Trigonal Mo3Nb3Al2C4 from first principles

Mo3Nb3Al2C4 was modelled from Ta3Nb3Al2C4 (P-3m1; itself made from Ta3AlC2 by substitution) by replacing Ta by Mo.

Quantum ESPRESSO relaxed the cell in PBE, with GBRV 1.5 ultrasoft PBE pseudopotentials, cutoffs of 50 Ry for the orbitals and 400 Ry for the density, and Gaussian smearing of 0.1 eV. A copy was also relaxed with the machine-learned potential MACE-MPA-0.

Computing times, on virtual CPUs of a shared server
Method | k-points | One run
PBE (Quantum ESPRESSO) | 12×12×2 | 2.1 min on 8 CPUs
MACE-MPA-0 | n/a | under 1 s on 1 CPU
One run is the wall time to compute the 12-atom cell from scratch, at fixed geometry with those k-points, plus any analysis of its bands, orbitals and charges, which differs between methods.

The density of states is a broadened average over interpolated bands, and can be 20% or more from the value at the Fermi level itself. The formation energy's elemental references include diamond-cubic C.

The crystal is trigonal (P-3m1). Its primitive cell in extended XYZ format, in Å:
12
Lattice="3.0917 0 0 -1.5458 2.6775 0 0 0 18.8241" pbc="T T T"
C 1.546 0.892 8.118
C 1.546 0.892 1.331
C 0 1.785 10.706
C 0 1.785 17.493
Al 0 0 4.839
Al 0 0 13.985
Nb 0 1.785 2.577
Nb 1.546 0.892 16.247
Nb 0 0 0
Mo 1.546 0.892 11.815
Mo 0 1.785 7.009
Mo 0 0 9.412

Property | Method and value
Formation energy (eV/atom) | PBE gives −0.352, MACE-MPA-0 gives −0.331
Volume per atom (Å³) | PBE gives 12.99, MACE-MPA-0 gives 12.97
Bulk modulus (GPa) | MACE-MPA-0 gives 212
Density of states within 0.4 eV of E_F (states/eV per atom) | PBE gives 0.51

It has no band gap in PBE, and the states at the Fermi level are mainly Mo d and Nb d.

At 0 K, MACE-MPA-0 finds it unstable, with imaginary vibration in a supercell of 48 atoms (down to 53i cm⁻¹).